Relaxed structures: GaAl5As3Sb3

One point defect at a time was put into GaAl5As3Sb3: As-on-Al antisite (site 3 of 5); Sb-on-Ga antisite; Al-on-Sb antisite (site 2 of 3). The perfect cell has 48 atoms. Its lattice was held, and the atoms relaxed.

GaAl5As3Sb3 (Pm), relaxed in HSE06:
{"group": "Pm", "cell": {"a": 7.259, "b": 4.188, "c": 10.24, "beta": 90.09}, "sites": [["Al", "1a", 0.3506, 0, 0.6657], ["Al", "1a", 0.6561, 0, 0.3417], ["Al", "1a", 0.9825, 0, 0.9855], ["Al", "1b", 0.1808, 0.5, 0.3242], ["Al", "1b", 0.8167, 0.5, 0.6679], ["As", "1a", 0.6683, 0, 0.5839], ["As", "1b", 0.508, 0.5, 0.2575], ["As", "1b", 0.8258, 0.5, 0.9107], ["Ga", "1b", 0.5143, 0.5, 0.0139], ["Sb", "1a", 0.3382, 0, 0.9231], ["Sb", "1a", 0.9936, 0, 0.2429], ["Sb", "1b", 0.165, 0.5, 0.5829]]}

A neutral As-on-Al antisite (site 3 of 5) in GaAl5As3Sb3 (Pm), 48-atom cell, relaxed in HSE06:
48
Lattice="7.2593 -8.3761 0.0058 7.2593 8.3761 0.0058 -7.2511 0 10.2346" pbc="T T T"
Ga 10.792 -2.135 0.107
Ga 10.792 2.135 0.107
Ga 3.536 -2.093 0.153
Ga 3.536 2.093 0.153
Sb 7.32 -4.188 2.499
Sb 0.026 0 2.483
Sb 7.324 0 2.509
Sb 7.32 4.188 2.499
As 3.591 -6.096 2.564
As 3.598 -2.048 2.645
As 3.598 2.048 2.645
As 3.591 6.096 2.564
Al 5.93 -6.265 3.292
Al 5.93 6.265 3.292
Al 5.97 -2.107 3.358
Al 5.97 2.107 3.358
Al 2.506 -4.107 3.495
Al 2.486 0 3.502
As 9.839 0 3.531
Al 2.506 4.107 3.495
Sb -1.213 -2.083 5.935
Sb -1.213 2.083 5.935
As 2.396 -4.181 5.976
Sb 6.051 -2.092 5.998
As 2.397 0 5.981
Sb 6.051 2.092 5.998
As 2.396 4.181 5.976
As 9.621 0 6.13
Al 4.707 -4.205 6.799
Al 1.314 -2.091 6.827
Al -2.545 0 6.833
Al 4.697 0 6.84
Al 1.314 2.091 6.827
Al 4.707 4.205 6.799
Al 1.309 -6.253 6.875
Al 1.309 6.253 6.875
As 1.273 -2.1 9.312
As 1.273 2.1 9.312
As 1.273 -6.271 9.354
Sb -2.432 -4.162 9.42
Sb -2.432 4.162 9.42
As 1.273 6.271 9.354
Sb -2.42 0 9.477
Sb 4.802 0 9.475
Al 0.135 -4.179 10.103
Al -7.126 0 10.086
Al 0.178 0 10.093
Al 0.135 4.179 10.103

A neutral As-on-Al antisite (site 3 of 5) in GaAl5As3Sb3 (Pm), 48-atom cell, relaxed in PBEsol:
48
Lattice="7.2395 -8.3661 0.0078 7.2395 8.3661 0.0078 -7.2285 0 10.2064" pbc="T T T"
Ga 10.761 -2.13 0.114
Ga 10.761 2.13 0.114
Ga 3.526 -2.091 0.16
Ga 3.526 2.091 0.16
Sb 7.301 -4.183 2.492
Sb 0.032 0 2.471
Sb 7.301 0 2.497
Sb 7.301 4.183 2.492
As 3.575 -6.1 2.56
As 3.586 -2.048 2.638
As 3.586 2.048 2.638
As 3.575 6.1 2.56
Al 5.914 -6.261 3.281
Al 5.952 -2.104 3.348
Al 5.952 2.104 3.348
Al 5.914 6.261 3.281
Al 2.5 -4.104 3.488
Al 2.483 0 3.493
As 9.812 0 3.524
Al 2.5 4.104 3.488
Sb -1.206 -2.079 5.921
Sb -1.206 2.079 5.921
As 2.387 -4.176 5.959
Sb 6.037 -2.089 5.988
As 2.388 0 5.965
Sb 6.037 2.089 5.988
As 2.387 4.176 5.959
As 9.597 0 6.117
Al 4.693 -4.2 6.785
Al 1.316 -2.088 6.808
Al -2.537 0 6.821
Al 4.681 0 6.828
Al 1.316 2.088 6.808
Al 4.693 4.2 6.785
Al 1.313 -6.245 6.857
Al 1.313 6.245 6.857
As 1.281 -6.263 9.33
As 1.278 -2.098 9.287
As 1.278 2.098 9.287
As 1.281 6.263 9.33
Sb -2.427 -4.159 9.403
Sb -2.427 4.159 9.403
Sb -2.415 0 9.464
Sb 4.789 0 9.459
Al -7.098 0 10.049
Al 0.142 -4.174 10.071
Al 0.185 0 10.06
Al 0.142 4.174 10.071

A neutral As-on-Al antisite (site 3 of 5) in GaAl5As3Sb3 (Pm), 48-atom cell, relaxed in r2SCAN:
48
Lattice="7.2592 -8.3801 0.0017 7.2592 8.3801 0.0017 -7.2568 0 10.2373" pbc="T T T"
Ga 10.793 -2.136 0.1
Ga 10.793 2.136 0.1
Ga 3.535 -2.094 0.154
Ga 3.535 2.094 0.154
Sb 7.318 -4.189 2.494
Sb 0.026 0 2.483
Sb 7.319 0 2.5
Sb 7.318 4.189 2.494
As 3.593 -6.095 2.555
As 3.594 -2.05 2.643
As 3.594 2.05 2.643
As 3.593 6.095 2.555
Al 5.927 -6.268 3.286
Al 5.927 6.268 3.286
Al 5.964 -2.107 3.352
Al 5.964 2.107 3.352
Al 2.505 -4.112 3.492
Al 2.487 0 3.499
As 9.838 0 3.528
Al 2.505 4.112 3.492
Sb -1.218 -2.083 5.937
Sb -1.218 2.083 5.937
As 2.391 -4.183 5.972
Sb 6.047 -2.094 5.995
As 2.393 0 5.977
Sb 6.047 2.094 5.995
As 2.391 4.183 5.972
As 9.617 0 6.138
Al 4.699 -4.207 6.795
Al 1.313 -2.092 6.824
Al -2.551 0 6.838
Al 4.69 0 6.836
Al 1.313 2.092 6.824
Al 4.699 4.207 6.795
Al 1.309 -6.256 6.876
Al 1.309 6.256 6.876
As 1.271 -2.101 9.307
As 1.271 2.101 9.307
As 1.27 -6.273 9.354
Sb -2.439 -4.164 9.422
Sb -2.439 4.164 9.422
As 1.27 6.273 9.354
Sb -2.427 0 9.484
Sb 4.795 0 9.474
Al 0.134 -4.18 10.1
Al -7.127 0 10.088
Al 0.179 0 10.087
Al 0.134 4.18 10.1

A neutral Sb-on-Ga antisite in GaAl5As3Sb3 (Pm), 48-atom cell, relaxed in HSE06:
48
Lattice="7.2593 -8.3761 0.0058 7.2593 8.3761 0.0058 -7.2511 0 10.2346" pbc="T T T"
Ga 3.531 -2.094 0.144
Sb 10.656 -2.094 0.248
Ga 3.504 2.12 0.154
Ga 10.763 2.068 0.16
Sb 7.345 -4.176 2.479
Sb 0.074 0.001 2.474
Sb 7.345 -0.012 2.479
Sb 7.333 4.187 2.48
As 3.594 -6.301 2.644
As 3.59 -2.094 2.638
As 3.594 2.113 2.644
As 3.642 6.282 3.046
Al 5.98 -6.277 3.3
Al 5.97 -2.094 3.308
Al 5.98 2.089 3.3
Al 6.026 6.282 3.375
Al 2.523 -4.199 3.483
Al 2.523 0.011 3.483
Al 9.768 0.018 3.585
Al 2.509 4.17 3.579
Sb -1.189 2.08 5.943
Sb 6.071 2.108 5.949
As 2.414 -4.192 5.958
Sb -1.194 -2.094 5.972
Sb 6.083 -2.094 5.953
As 2.414 0.004 5.958
As 9.65 0.03 6.04
As 2.391 4.158 6.034
Al 1.309 -2.094 6.744
Al 4.729 -4.189 6.755
Al -2.544 0.002 6.813
Al 4.729 0.001 6.755
Al 4.715 4.186 6.818
Al 1.343 6.282 6.84
Al 1.323 -6.259 6.861
Al 1.323 2.071 6.861
As 0.964 -2.094 9.134
As 1.262 -6.246 9.34
As 1.262 2.058 9.34
As 1.284 6.282 9.319
Sb 4.901 0.077 9.377
Sb -2.358 4.111 9.371
Sb -2.493 -4.215 9.454
Sb -2.493 0.027 9.454
Al 0.068 -4.192 10.074
Al -7.072 0.003 10.082
Al 0.068 0.004 10.074
Al 0.187 4.185 10.088

A neutral Sb-on-Ga antisite in GaAl5As3Sb3 (Pm), 48-atom cell, relaxed in PBEsol:
48
Lattice="7.2395 -8.3661 0.0078 7.2395 8.3661 0.0078 -7.2285 0 10.2064" pbc="T T T"
Ga 3.522 -2.092 0.15
Ga 3.494 2.117 0.161
Ga 10.734 2.066 0.169
Sb 10.626 -2.092 0.263
Sb 7.325 -4.171 2.471
Sb 0.079 0.004 2.46
Sb 7.325 -0.012 2.471
Sb 7.319 4.179 2.468
As 3.58 -6.291 2.637
As 3.575 -2.092 2.632
As 3.58 2.108 2.637
As 3.624 6.275 3.04
Al 5.961 -6.27 3.29
Al 5.949 -2.092 3.3
Al 5.961 2.087 3.29
Al 6.016 6.275 3.357
Al 2.52 -4.192 3.474
Al 2.52 0.009 3.474
Al 9.737 0.028 3.575
Al 2.498 4.155 3.568
As 2.405 -4.189 5.941
Sb 6.07 -2.092 5.942
As 2.405 0.006 5.941
Sb -1.184 2.077 5.93
Sb 6.056 2.106 5.938
Sb -1.191 -2.092 5.96
As 9.62 0.031 6.025
As 2.381 4.152 6.017
Al 4.713 -4.184 6.742
Al 1.318 -2.092 6.725
Al 4.713 0.001 6.742
Al 1.323 -6.25 6.846
Al -2.541 0.004 6.798
Al 1.323 2.067 6.846
Al 4.699 4.18 6.806
Al 1.346 6.275 6.819
As 0.97 -2.092 9.119
As 1.269 -6.238 9.318
As 1.269 2.055 9.318
As 1.293 6.275 9.292
Sb -2.488 -4.21 9.436
Sb -2.488 0.027 9.436
Sb 4.894 0.087 9.361
Sb -2.346 4.096 9.353
Al 0.073 -4.193 10.045
Al -7.041 0.002 10.043
Al 0.073 0.01 10.045
Al 0.199 4.181 10.051

A neutral Sb-on-Ga antisite in GaAl5As3Sb3 (Pm), 48-atom cell, relaxed in r2SCAN:
48
Lattice="7.2592 -8.3801 0.0017 7.2592 8.3801 0.0017 -7.2568 0 10.2373" pbc="T T T"
Ga 3.531 -2.095 0.144
Sb 10.659 -2.095 0.245
Ga 3.505 2.12 0.154
Ga 10.764 2.07 0.156
Sb 7.343 -4.178 2.474
Sb 0.072 0 2.471
Sb 7.343 -0.012 2.474
Sb 7.331 4.19 2.473
As 3.59 -6.304 2.642
As 3.586 -2.095 2.635
As 3.59 2.114 2.642
As 3.636 6.285 3.048
Al 5.974 -6.281 3.294
Al 5.964 -2.095 3.302
Al 5.974 2.091 3.294
Al 6.021 6.285 3.37
Al 2.522 -4.2 3.479
Al 2.522 0.01 3.479
Al 9.766 0.02 3.58
Al 2.507 4.17 3.579
Sb 6.079 -2.095 5.949
Sb -1.192 2.079 5.943
Sb 6.067 2.111 5.945
As 2.41 -4.193 5.954
Sb -1.2 -2.095 5.976
As 2.41 0.003 5.954
As 9.645 0.031 6.034
As 2.385 4.159 6.033
Al 1.309 -2.095 6.744
Al 4.722 -4.193 6.751
Al -2.552 0.003 6.816
Al 4.722 0.003 6.751
Al 4.707 4.187 6.818
Al 1.341 6.285 6.84
Al 1.323 -6.26 6.859
Al 1.323 2.07 6.859
As 0.954 -2.095 9.132
As 1.262 -6.247 9.337
As 1.262 2.057 9.337
As 1.282 6.285 9.317
Sb 4.9 0.087 9.373
Sb -2.359 4.103 9.371
Sb -2.5 -4.216 9.46
Sb -2.5 0.026 9.46
Al 0.067 -4.195 10.071
Al -7.07 0.005 10.08
Al 0.067 0.005 10.071
Al 0.189 4.185 10.082

A neutral Al-on-Sb antisite (site 2 of 3) in GaAl5As3Sb3 (Pm), 48-atom cell, relaxed in HSE06:
48
Lattice="7.2593 -8.3761 0.0058 7.2593 8.3761 0.0058 -7.2511 0 10.2346" pbc="T T T"
Ga 10.79 -2.094 0.12
Ga 3.523 2.107 0.143
Ga 10.782 2.081 0.149
Ga 3.508 -2.094 0.222
Sb 0.071 -0.021 2.443
Sb 7.33 4.209 2.449
Sb 7.283 -4.21 2.522
Sb 7.283 0.022 2.522
As 10.829 -2.094 2.6
As 3.575 2.104 2.64
As 10.834 2.084 2.646
As 3.565 -2.094 2.691
Al 5.951 -6.347 3.329
Al 5.947 -2.094 3.341
Al 5.951 2.159 3.329
Al 5.932 6.282 3.312
Al 2.498 -4.201 3.512
Al 2.498 0.012 3.512
Al 9.754 -0.016 3.485
Al 2.494 4.204 3.479
Al -0.929 -2.094 5.782
As 2.483 -4.201 5.985
Sb 6.016 -2.094 5.993
As 2.483 0.013 5.985
As 9.592 -0.011 5.97
Sb -1.205 1.782 5.98
Sb 6.054 2.406 5.986
As 2.332 4.199 5.964
Al 1.34 -6.226 6.836
Al 4.767 -4.329 6.811
Al 4.767 0.141 6.811
Al 1.34 2.037 6.836
Al 1.264 6.282 6.827
Al 1.377 -2.094 6.853
Al -2.697 -0.356 6.903
Al 4.562 4.544 6.908
As 1.277 -6.265 9.317
As 1.288 -2.094 9.34
As 1.277 2.077 9.317
As 1.288 6.282 9.314
Sb 4.837 0.014 9.442
Sb -2.422 4.174 9.437
Sb -2.457 -4.16 9.493
Sb -2.457 -0.028 9.493
Al 0.139 -4.179 10.107
Al -7.098 0.006 10.062
Al 0.139 -0.009 10.107
Al 0.161 4.182 10.068

A neutral Al-on-Sb antisite (site 2 of 3) in GaAl5As3Sb3 (Pm), 48-atom cell, relaxed in PBEsol:
48
Lattice="7.2395 -8.3661 0.0078 7.2395 8.3661 0.0078 -7.2285 0 10.2064" pbc="T T T"
Ga 10.755 -2.092 0.125
Ga 3.512 2.104 0.148
Ga 3.507 -2.092 0.228
Ga 10.752 2.079 0.156
Sb 0.068 -0.025 2.436
Sb 7.308 4.208 2.444
Sb 7.263 -4.207 2.514
Sb 7.263 0.024 2.514
As 10.786 -2.092 2.593
As 3.559 2.099 2.634
As 10.798 2.084 2.641
As 3.551 -2.092 2.687
Al 5.931 -6.339 3.326
Al 5.929 -2.092 3.336
Al 5.931 2.156 3.326
Al 5.9 6.275 3.306
Al 2.49 -4.194 3.504
Al 2.49 0.011 3.504
Al 9.727 -0.013 3.479
Al 2.487 4.196 3.471
Al -0.925 -2.092 5.772
As 2.333 4.191 5.947
As 2.473 -4.195 5.969
Sb 6.004 -2.092 5.987
As 2.473 0.012 5.969
As 9.572 -0.008 5.955
Sb -1.202 1.772 5.973
Sb 6.038 2.411 5.981
Al 1.341 -6.222 6.818
Al 4.755 -4.329 6.797
Al 1.383 -2.092 6.84
Al 4.755 0.146 6.797
Al 1.341 2.039 6.818
Al 1.274 6.275 6.808
Al -2.676 -0.381 6.875
Al 4.564 4.564 6.883
As 1.282 -6.259 9.293
As 1.288 -2.092 9.316
As 1.282 2.076 9.293
As 1.303 6.275 9.29
Sb 4.823 0.012 9.426
Sb -2.417 4.171 9.418
Sb -2.451 -4.159 9.465
Sb -2.451 -0.024 9.465
Al -7.07 0.003 10.027
Al 0.17 4.18 10.035
Al 0.142 -4.177 10.075
Al 0.142 -0.006 10.075

A neutral Al-on-Sb antisite (site 2 of 3) in GaAl5As3Sb3 (Pm), 48-atom cell, relaxed in r2SCAN:
48
Lattice="7.2592 -8.3801 0.0017 7.2592 8.3801 0.0017 -7.2568 0 10.2373" pbc="T T T"
Ga 10.783 -2.095 0.124
Ga 3.522 2.108 0.144
Ga 10.781 2.082 0.146
Ga 3.512 -2.095 0.213
Sb 0.067 -0.021 2.448
Sb 7.326 4.211 2.45
Sb 7.285 -4.209 2.511
Sb 7.285 0.019 2.511
As 10.828 -2.095 2.6
As 3.571 2.105 2.638
As 10.83 2.085 2.64
As 3.562 -2.095 2.682
Al 5.946 -6.343 3.321
Al 5.941 -2.095 3.332
Al 5.946 2.153 3.321
Al 5.929 6.285 3.328
Al 2.498 -4.202 3.508
Al 2.498 0.012 3.508
Al 9.754 -0.016 3.481
Al 2.495 4.206 3.479
Al -0.968 -2.095 5.81
As 2.47 -4.203 5.979
Sb 6.022 -2.095 5.986
As 2.47 0.013 5.979
As 9.597 -0.011 5.964
Sb -1.205 1.82 5.979
Sb 6.054 2.37 5.981
As 2.338 4.201 5.962
Al 1.343 -6.236 6.835
Al 4.749 -4.312 6.813
Al 1.357 -2.095 6.842
Al 4.749 0.122 6.813
Al 1.343 2.046 6.835
Al 1.274 6.285 6.829
Al -2.683 -0.318 6.892
Al 4.576 4.508 6.894
As 1.274 -6.27 9.314
As 1.285 -2.095 9.33
As 1.274 2.08 9.314
As 1.284 6.285 9.314
Sb 4.827 0.01 9.445
Sb -2.432 4.18 9.443
Sb -2.462 -4.167 9.49
Sb -2.462 -0.023 9.49
Al 0.139 -4.18 10.099
Al -7.101 0.006 10.066
Al 0.139 -0.01 10.099
Al 0.158 4.185 10.068
